Relaxed structures: CrMnB8

Films of CrMnB8 with (100) faces were cut to different thicknesses. Each has the bulk's composition, and bare surfaces. Indices refer to the conventional cell of the ordered crystal (C2/m). The in-plane lattice was held at the bulk's, and all atoms relaxed.

CrMnB8 (C2/m), relaxed in PBE (GPAW):
{"group": "C2/m", "cell": {"a": 6.149, "b": 4.709, "c": 5.774, "beta": 118.01}, "sites": [["B", "8j", 0.1587, 0.3023, 0.3291], ["B", "8j", 0.1589, 0.3009, 0.8294], ["Cr", "2c", 0, 0, 0.5], ["Mn", "2a", 0, 0, 0]]}

The (100) surface of CrMnB8 (C2/m), 5.4 Å film, spin-polarized, relaxed in PBE (GPAW):
20
Lattice="4.7087 0 0 0 5.7739 0 0 0 17.4366" pbc="T T F"
B 0.807 3.509 6.478
B 3.902 3.509 6.478
B 0.817 5.444 6.618
B 3.892 5.444 6.618
Cr 2.354 1.306 7.254
Mn 2.354 4.346 7.416
B 0.914 2.92 8.144
B 3.795 2.92 8.144
B 0.925 5.745 8.347
B 3.783 5.745 8.347
B 1.429 1.471 9.09
B 3.28 1.471 9.09
B 1.441 4.296 9.293
B 3.268 4.296 9.293
Mn 0 2.869 10.021
Cr 0 0.136 10.183
B 1.537 1.772 10.818
B 3.171 1.772 10.818
B 1.547 3.707 10.959
B 3.161 3.707 10.959

The (100) surface of CrMnB8 (C2/m), 8.1 Å film, relaxed in PBE (GPAW):
30
Lattice="4.7087 0 0 0 5.7739 0 0 0 20.1487" pbc="T T F"
B 0.815 3.3 6.534
B 3.893 3.3 6.534
B 0.814 5.314 6.526
B 3.894 5.314 6.526
Cr 2.354 1.471 7.295
Mn 2.354 4.33 7.41
B 0.932 2.892 8.217
B 3.777 2.892 8.217
B 0.93 5.757 8.21
B 3.779 5.757 8.21
B 1.432 1.439 9.129
B 3.277 1.439 9.129
B 1.439 4.329 9.262
B 3.269 4.329 9.262
Mn 0 2.886 10.074
Cr 0 5.773 10.074
B 1.439 1.443 10.887
B 3.269 1.443 10.887
B 1.432 4.333 11.02
B 3.277 4.333 11.02
B 0.93 0.015 11.939
B 3.779 0.015 11.939
B 0.932 2.88 11.932
B 3.777 2.88 11.932
Mn 2.354 1.442 12.739
Cr 2.354 4.301 12.854
B 0.814 0.458 13.622
B 3.894 0.458 13.622
B 0.815 2.472 13.615
B 3.893 2.472 13.615

The (100) surface of CrMnB8 (C2/m), 10.8 Å film, relaxed in PBE (GPAW):
40
Lattice="4.7087 0 0 0 5.7739 0 0 0 22.8608" pbc="T T F"
B 0.815 3.288 6.521
B 3.893 3.288 6.521
B 0.813 5.301 6.506
B 3.896 5.301 6.506
Cr 2.354 1.476 7.305
Mn 2.354 4.327 7.403
B 0.929 2.883 8.207
B 3.78 2.883 8.207
B 0.926 5.763 8.189
B 3.783 5.763 8.189
B 1.437 1.436 9.134
B 3.272 1.436 9.134
B 1.431 4.329 9.227
B 3.277 4.329 9.227
Cr 0 0.002 10.073
Mn 0 2.885 10.091
B 1.434 1.45 10.905
B 3.275 1.45 10.905
B 1.425 4.32 10.945
B 3.284 4.32 10.945
B 0.93 0.008 11.916
B 3.779 0.008 11.916
B 0.921 2.878 11.956
B 3.788 2.878 11.956
Mn 2.354 1.443 12.77
Cr 2.354 4.326 12.788
B 0.923 5.772 13.634
B 3.786 5.772 13.634
B 0.918 2.892 13.727
B 3.791 2.892 13.727
B 1.425 1.445 14.654
B 3.283 1.445 14.654
B 1.429 4.339 14.672
B 3.28 4.339 14.672
Mn 0 0.001 15.458
Cr 0 2.852 15.556
B 1.539 1.04 16.34
B 3.17 1.04 16.34
B 1.541 4.801 16.355
B 3.167 4.801 16.355
